Computed properties of PbGa2GeTe2 (C2/m)

The starting structure is that of GaGeTe (R-3m), with 1/2 of the Ge replaced by Pb in one ordered arrangement.

The geometry is from r2SCAN+D3(BJ) (VASP, 500 eV cutoff) under symmetry constraints. Values from rev-vdW-DF2 (VASP) follow a separate relaxation.

Computing times, on virtual CPUs of a shared Intel Xeon server
Method | k-points | One run
r2SCAN+D3(BJ) (VASP) | 8×5×8 | not given
r2SCAN+D3(BJ) (GPAW) | 8×5×8 | 21 min on 8 CPUs
rev-vdW-DF2 (VASP) | 8×5×8 | not given
One run is the wall time to compute the 12-atom cell from scratch, at fixed geometry with those k-points, plus any analysis of its bands, orbitals and charges, which differs between methods.

The density of states is a broadened average over interpolated bands, and can be 20% or more from the value at the Fermi level itself.

The crystal is monoclinic (C2/m). Its primitive cell in POSCAR format:
PbGa2GeTe2
1.0
0 4.2282 0
-0.6948 0 7.3021
11.9474 -2.1141 -0.0242
Ga Ge Te Pb
4 2 4 2
Direct
0.3687 0.1275 0.7374
0.1244 0.3839 0.2487
0.8756 0.6161 0.7513
0.6313 0.8725 0.2626
0.0216 0.3584 0.0432
0.9784 0.6416 0.9568
0.1759 0.067 0.3518
0.3212 0.4473 0.6423
0.6788 0.5527 0.3577
0.8241 0.933 0.6482
0.4801 0.1765 0.9601
0.5199 0.8235 0.0399

Property | Method and value
Formation energy (eV/atom) | r2SCAN+D3(BJ) gives −0.164, rev-vdW-DF2 gives −0.090
Volume per atom (Å³) | r2SCAN+D3(BJ) gives 30.73, rev-vdW-DF2 gives 31.39
Density of states within 0.4 eV of E_F (states/eV per atom) | r2SCAN+D3(BJ) gives 0.07, rev-vdW-DF2 gives 0.13

It has no band gap in r2SCAN+D3(BJ).